Relaxed structures: SiC

In SiC, every Si atom was replaced by Sn, Hf or Ta. Each began in the structure of SiC, and the atoms and the lattice relaxed within its symmetry.

HfC (R3m), relaxed in PBEsol:
{"group": "R3m", "cell": {"a": 3.602, "c": 90.632}, "sites": [["C", "3a", 0, 0, 0.098], ["C", "3a", 0, 0, 0.1578], ["C", "3a", 0, 0, 0.2803], ["C", "3a", 0, 0, 0.3401], ["C", "3a", 0, 0, 0.4], ["C", "3a", 0, 0, 0.5225], ["C", "3a", 0, 0, 0.5823], ["C", "3a", 0, 0, 0.7041], ["C", "3a", 0, 0, 0.7952], ["C", "3a", 0, 0, 0.8863], ["C", "3a", 0, 0, 0.9775], ["Hf", "3a", 0, 0, 0.0009], ["Hf", "3a", 0, 0, 0.122], ["Hf", "3a", 0, 0, 0.1819], ["Hf", "3a", 0, 0, 0.3043], ["Hf", "3a", 0, 0, 0.3641], ["Hf", "3a", 0, 0, 0.424], ["Hf", "3a", 0, 0, 0.5465], ["Hf", "3a", 0, 0, 0.6063], ["Hf", "3a", 0, 0, 0.7274], ["Hf", "3a", 0, 0, 0.8186], ["Hf", "3a", 0, 0, 0.9097]]}

TaC (R3m), relaxed in PBEsol:
{"group": "R3m", "cell": {"a": 3.407, "c": 90.079}, "sites": [["C", "3a", 0, 0, 0.0986], ["C", "3a", 0, 0, 0.1589], ["C", "3a", 0, 0, 0.2802], ["C", "3a", 0, 0, 0.3409], ["C", "3a", 0, 0, 0.4014], ["C", "3a", 0, 0, 0.5227], ["C", "3a", 0, 0, 0.583], ["C", "3a", 0, 0, 0.7043], ["C", "3a", 0, 0, 0.7953], ["C", "3a", 0, 0, 0.8861], ["C", "3a", 0, 0, 0.9771], ["Ta", "3a", 0, 0, 0.1216], ["Ta", "3a", 0, 0, 0.1821], ["Ta", "3a", 0, 0, 0.3032], ["Ta", "3a", 0, 0, 0.3641], ["Ta", "3a", 0, 0, 0.4245], ["Ta", "3a", 0, 0, 0.5457], ["Ta", "3a", 0, 0, 0.6062], ["Ta", "3a", 0, 0, 0.7271], ["Ta", "3a", 0, 0, 0.8181], ["Ta", "3a", 0, 0, 0.909], ["Ta", "3a", 0, 0, 0.9999]]}
